Relaxed structures: Ni3AgAl4

Films of Ni3AgAl4 with (110) faces were cut to different thicknesses. Each has the bulk's composition, and bare surfaces. Indices refer to the conventional cell of the ordered crystal (P4/mmm). The in-plane lattice was held at the bulk's, and all atoms relaxed.

Ni3AgAl4 (P4/mmm), relaxed in r2SCAN:
{"group": "P4/mmm", "cell": {"a": 2.874, "c": 12.423}, "sites": [["Ag", "1c", 0.5, 0.5, 0], ["Al", "2g", 0, 0, 0.1577], ["Al", "2g", 0, 0, 0.3856], ["Ni", "1d", 0.5, 0.5, 0.5], ["Ni", "2h", 0.5, 0.5, 0.2699]]}

Ni3AgAl4 (P4/mmm), relaxed in PBEsol:
{"group": "P4/mmm", "cell": {"a": 2.874, "c": 12.357}, "sites": [["Ag", "1c", 0.5, 0.5, 0], ["Al", "2g", 0, 0, 0.1559], ["Al", "2g", 0, 0, 0.3851], ["Ni", "1d", 0.5, 0.5, 0.5], ["Ni", "2h", 0.5, 0.5, 0.2688]]}

Ni3AgAl4 (P4/mmm), relaxed in r2SCAN+rVV10:
{"group": "P4/mmm", "cell": {"a": 2.868, "c": 12.379}, "sites": [["Ag", "1c", 0.5, 0.5, 0], ["Al", "2g", 0, 0, 0.1571], ["Al", "2g", 0, 0, 0.3854], ["Ni", "1d", 0.5, 0.5, 0.5], ["Ni", "2h", 0.5, 0.5, 0.2695]]}

The (110) surface of Ni3AgAl4 (P4/mmm), 4.1 Å film, relaxed in r2SCAN:
16
Lattice="12.4233 0 0 0 4.0647 0 0 0 15.0316" pbc="T T F"
Al 4.825 2.032 6.393
Al 7.598 2.032 6.393
Ag 0 0 6.459
Al 1.993 2.032 6.53
Al 10.43 2.032 6.53
Ni 3.455 0 6.61
Ni 6.212 0 6.595
Ni 8.968 0 6.61
Ni 3.455 2.032 8.421
Ni 6.212 2.032 8.437
Ni 8.968 2.032 8.421
Al 1.993 0 8.502
Al 10.43 0 8.502
Al 4.825 0 8.638
Al 7.598 0 8.638
Ag 0 2.032 8.573

The (110) surface of Ni3AgAl4 (P4/mmm), 4.1 Å film, relaxed in PBEsol:
16
Lattice="12.3582 0 0 0 4.0638 0 0 0 15.0316" pbc="T T F"
Al 4.791 2.032 6.386
Al 7.568 2.032 6.386
Ag 0 0 6.464
Al 1.948 2.032 6.517
Al 10.411 2.032 6.517
Ni 3.419 0 6.621
Ni 6.179 0 6.601
Ni 8.939 0 6.621
Ni 3.419 2.032 8.411
Ni 6.179 2.032 8.431
Ni 8.939 2.032 8.411
Al 1.948 0 8.515
Al 10.411 0 8.515
Al 4.791 0 8.646
Al 7.568 0 8.646
Ag 0 2.032 8.568

The (110) surface of Ni3AgAl4 (P4/mmm), 4.1 Å film, relaxed in r2SCAN+rVV10:
16
Lattice="12.3787 0 0 0 4.0563 0 0 0 15.0316" pbc="T T F"
Al 4.804 2.028 6.387
Al 7.575 2.028 6.387
Ag 0 0 6.459
Al 1.977 2.028 6.523
Al 10.402 2.028 6.523
Ni 3.437 0 6.615
Ni 6.189 0 6.602
Ni 8.941 0 6.615
Ni 3.437 2.028 8.416
Ni 6.189 2.028 8.43
Ni 8.941 2.028 8.416
Al 1.977 0 8.508
Al 10.402 0 8.508
Al 4.804 0 8.644
Al 7.575 0 8.644
Ag 0 2.028 8.572

The (110) surface of Ni3AgAl4 (P4/mmm), 6.1 Å film, relaxed in r2SCAN:
24
Lattice="12.4233 0 0 0 4.0647 0 0 0 17.0633" pbc="T T F"
Ag 0 0 6.407
Al 4.782 2.032 6.423
Al 7.642 2.032 6.423
Al 1.972 2.032 6.455
Al 10.452 2.032 6.455
Ni 3.363 0 6.646
Ni 6.212 0 6.619
Ni 9.06 0 6.646
Al 1.896 0 8.532
Al 4.784 0 8.532
Al 7.639 0 8.532
Al 10.528 0 8.532
Ag 0 2.032 8.532
Ni 3.331 2.032 8.532
Ni 6.212 2.032 8.532
Ni 9.092 2.032 8.532
Ni 3.363 0 10.417
Ni 6.212 0 10.444
Ni 9.06 0 10.417
Al 1.972 2.032 10.608
Al 4.782 2.032 10.64
Al 7.642 2.032 10.64
Al 10.452 2.032 10.608
Ag 0 0 10.656

The (110) surface of Ni3AgAl4 (P4/mmm), 6.1 Å film, relaxed in PBEsol:
24
Lattice="12.3582 0 0 0 4.0638 0 0 0 17.0633" pbc="T T F"
Ag 0 0 6.417
Al 1.928 2.032 6.443
Al 4.747 2.032 6.424
Al 7.611 2.032 6.424
Al 10.43 2.032 6.443
Ni 3.327 0 6.645
Ni 6.179 0 6.622
Ni 9.031 0 6.645
Al 1.858 0 8.532
Al 4.748 0 8.532
Al 7.61 0 8.532
Al 10.5 0 8.532
Ag 0 2.032 8.532
Ni 3.288 2.032 8.532
Ni 6.179 2.032 8.532
Ni 9.07 2.032 8.532
Ni 3.327 0 10.418
Ni 6.179 0 10.441
Ni 9.031 0 10.418
Ag 0 0 10.646
Al 1.928 2.032 10.621
Al 4.747 2.032 10.639
Al 7.611 2.032 10.639
Al 10.43 2.032 10.621

The (110) surface of Ni3AgAl4 (P4/mmm), 6.1 Å film, relaxed in r2SCAN+rVV10:
24
Lattice="12.3787 0 0 0 4.0563 0 0 0 17.0633" pbc="T T F"
Ag 0 0 6.413
Al 1.957 2.028 6.45
Al 4.761 2.028 6.422
Al 7.618 2.028 6.422
Al 10.422 2.028 6.45
Ni 3.345 0 6.649
Ni 6.189 0 6.624
Ni 9.034 0 6.649
Al 1.88 0 8.532
Al 4.763 0 8.532
Al 7.615 0 8.532
Al 10.499 0 8.532
Ag 0 2.028 8.532
Ni 3.313 2.028 8.532
Ni 6.189 2.028 8.532
Ni 9.066 2.028 8.532
Ni 3.345 0 10.414
Ni 6.189 0 10.44
Ni 9.034 0 10.414
Al 1.957 2.028 10.614
Al 4.761 2.028 10.642
Al 7.618 2.028 10.642
Al 10.422 2.028 10.614
Ag 0 0 10.65

The (110) surface of Ni3AgAl4 (P4/mmm), 8.1 Å film, relaxed in r2SCAN:
32
Lattice="12.4233 0 0 0 4.0647 0 0 0 19.0949" pbc="T T F"
Ag 0 0 6.405
Al 1.988 2.032 6.435
Al 4.788 2.032 6.441
Al 7.635 2.032 6.441
Al 10.435 2.032 6.435
Ni 3.37 0 6.629
Ni 6.212 0 6.626
Ni 9.053 0 6.629
Al 1.91 0 8.503
Al 4.777 0 8.537
Al 7.647 0 8.537
Al 10.513 0 8.503
Ag 0 2.032 8.508
Ni 3.317 2.032 8.567
Ni 6.212 2.032 8.556
Ni 9.106 2.032 8.567
Ni 3.317 0 10.528
Ni 6.212 0 10.539
Ni 9.106 0 10.528
Ag 0 0 10.587
Al 1.91 2.032 10.592
Al 4.777 2.032 10.558
Al 7.647 2.032 10.558
Al 10.513 2.032 10.592
Ni 3.37 2.032 12.466
Ni 6.212 2.032 12.469
Ni 9.053 2.032 12.466
Al 1.988 0 12.66
Al 4.788 0 12.654
Al 7.635 0 12.654
Al 10.435 0 12.66
Ag 0 2.032 12.69

The (110) surface of Ni3AgAl4 (P4/mmm), 8.1 Å film, relaxed in PBEsol:
32
Lattice="12.3582 0 0 0 4.0638 0 0 0 19.0949" pbc="T T F"
Ag 0 0 6.415
Al 1.946 2.032 6.419
Al 4.755 2.032 6.436
Al 7.603 2.032 6.436
Al 10.413 2.032 6.419
Ni 3.34 0 6.63
Ni 6.179 0 6.632
Ni 9.018 0 6.63
Al 1.875 0 8.502
Al 4.742 0 8.543
Al 7.617 0 8.543
Al 10.483 0 8.502
Ag 0 2.032 8.51
Ni 3.279 2.032 8.562
Ni 6.179 2.032 8.554
Ni 9.079 2.032 8.562
Ni 3.279 0 10.533
Ni 6.179 0 10.541
Ni 9.079 0 10.533
Ag 0 0 10.584
Al 1.875 2.032 10.593
Al 4.742 2.032 10.552
Al 7.617 2.032 10.552
Al 10.483 2.032 10.593
Ni 3.34 2.032 12.465
Ni 6.179 2.032 12.463
Ni 9.018 2.032 12.465
Al 1.946 0 12.676
Al 4.755 0 12.659
Al 7.603 0 12.659
Al 10.413 0 12.676
Ag 0 2.032 12.68

The (110) surface of Ni3AgAl4 (P4/mmm), 8.1 Å film, relaxed in r2SCAN+rVV10:
32
Lattice="12.3787 0 0 0 4.0563 0 0 0 19.0949" pbc="T T F"
Ag 0 0 6.413
Al 1.971 2.028 6.431
Al 4.768 2.028 6.44
Al 7.611 2.028 6.44
Al 10.408 2.028 6.431
Ni 3.354 0 6.634
Ni 6.189 0 6.633
Ni 9.025 0 6.634
Al 1.895 0 8.504
Al 4.756 0 8.541
Al 7.623 0 8.541
Al 10.483 0 8.504
Ag 0 2.028 8.512
Ni 3.299 2.028 8.567
Ni 6.189 2.028 8.556
Ni 9.079 2.028 8.567
Ni 3.299 0 10.528
Ni 6.189 0 10.539
Ni 9.079 0 10.528
Ag 0 0 10.583
Al 1.895 2.028 10.591
Al 4.756 2.028 10.554
Al 7.623 2.028 10.554
Al 10.483 2.028 10.591
Ni 3.354 2.028 12.461
Ni 6.189 2.028 12.462
Ni 9.025 2.028 12.461
Al 1.971 0 12.664
Al 4.768 0 12.654
Al 7.611 0 12.654
Al 10.408 0 12.664
Ag 0 2.028 12.682

The (110) surface of Ni3AgAl4 (P4/mmm), 10.2 Å film, relaxed in r2SCAN:
40
Lattice="12.4233 0 0 0 4.0647 0 0 0 21.1266" pbc="T T F"
Ag 0 0 6.43
Al 1.997 2.032 6.447
Al 4.791 2.032 6.438
Al 7.633 2.032 6.438
Al 10.427 2.032 6.447
Ni 3.377 0 6.627
Ni 6.212 0 6.62
Ni 9.046 0 6.627
Al 1.932 0 8.5
Al 4.785 0 8.537
Al 7.638 0 8.537
Al 10.492 0 8.5
Ag 0 2.032 8.509
Ni 3.341 2.032 8.563
Ni 6.212 2.032 8.557
Ni 9.082 2.032 8.563
Ag 0 0 10.563
Ni 3.337 0 10.563
Ni 6.212 0 10.563
Ni 9.086 0 10.563
Al 1.942 2.032 10.563
Al 4.782 2.032 10.563
Al 7.641 2.032 10.563
Al 10.482 2.032 10.563
Al 1.932 0 12.627
Al 4.785 0 12.589
Al 7.638 0 12.589
Al 10.492 0 12.627
Ag 0 2.032 12.618
Ni 3.341 2.032 12.564
Ni 6.212 2.032 12.57
Ni 9.082 2.032 12.564
Ni 3.377 0 14.499
Ni 6.212 0 14.507
Ni 9.046 0 14.499
Ag 0 0 14.697
Al 1.997 2.032 14.679
Al 4.791 2.032 14.688
Al 7.633 2.032 14.688
Al 10.427 2.032 14.679

The (110) surface of Ni3AgAl4 (P4/mmm), 10.2 Å film, relaxed in PBEsol:
40
Lattice="12.3582 0 0 0 4.0638 0 0 0 21.1266" pbc="T T F"
Ag 0 0 6.436
Al 1.953 2.032 6.429
Al 4.757 2.032 6.432
Al 7.601 2.032 6.432
Al 10.406 2.032 6.429
Ni 3.345 0 6.626
Ni 6.179 0 6.624
Ni 9.013 0 6.626
Al 1.896 0 8.497
Al 4.75 0 8.54
Al 7.608 0 8.54
Al 10.462 0 8.497
Ag 0 2.032 8.513
Ni 3.301 2.032 8.556
Ni 6.179 2.032 8.556
Ni 9.058 2.032 8.556
Ag 0 0 10.563
Ni 3.301 0 10.563
Ni 6.179 0 10.563
Ni 9.057 0 10.563
Al 1.909 2.032 10.563
Al 4.746 2.032 10.563
Al 7.612 2.032 10.563
Al 10.449 2.032 10.563
Al 1.896 0 12.629
Al 4.75 0 12.586
Al 7.608 0 12.586
Al 10.462 0 12.629
Ag 0 2.032 12.614
Ni 3.301 2.032 12.571
Ni 6.179 2.032 12.57
Ni 9.058 2.032 12.571
Ni 3.345 0 14.501
Ni 6.179 0 14.503
Ni 9.013 0 14.501
Ag 0 0 14.691
Al 1.953 2.032 14.698
Al 4.757 2.032 14.694
Al 7.601 2.032 14.694
Al 10.406 2.032 14.698

The (110) surface of Ni3AgAl4 (P4/mmm), 10.2 Å film, relaxed in r2SCAN+rVV10:
40
Lattice="12.3787 0 0 0 4.0563 0 0 0 21.1266" pbc="T T F"
Ag 0 0 6.439
Al 1.979 2.028 6.445
Al 4.771 2.028 6.439
Al 7.608 2.028 6.439
Al 10.4 2.028 6.445
Ni 3.36 0 6.634
Ni 6.189 0 6.628
Ni 9.019 0 6.634
Al 1.916 0 8.503
Al 4.765 0 8.542
Al 7.614 0 8.542
Al 10.462 0 8.503
Ag 0 2.028 8.516
Ni 3.323 2.028 8.563
Ni 6.189 2.028 8.559
Ni 9.056 2.028 8.563
Ag 0 0 10.563
Ni 3.32 0 10.563
Ni 6.189 0 10.563
Ni 9.059 0 10.563
Al 1.928 2.028 10.563
Al 4.762 2.028 10.563
Al 7.617 2.028 10.563
Al 10.45 2.028 10.563
Al 1.916 0 12.624
Al 4.765 0 12.585
Al 7.614 0 12.585
Al 10.462 0 12.624
Ag 0 2.028 12.61
Ni 3.323 2.028 12.563
Ni 6.189 2.028 12.568
Ni 9.056 2.028 12.563
Ni 3.36 0 14.493
Ni 6.189 0 14.499
Ni 9.019 0 14.493
Ag 0 0 14.688
Al 1.979 2.028 14.681
Al 4.771 2.028 14.687
Al 7.608 2.028 14.687
Al 10.4 2.028 14.681
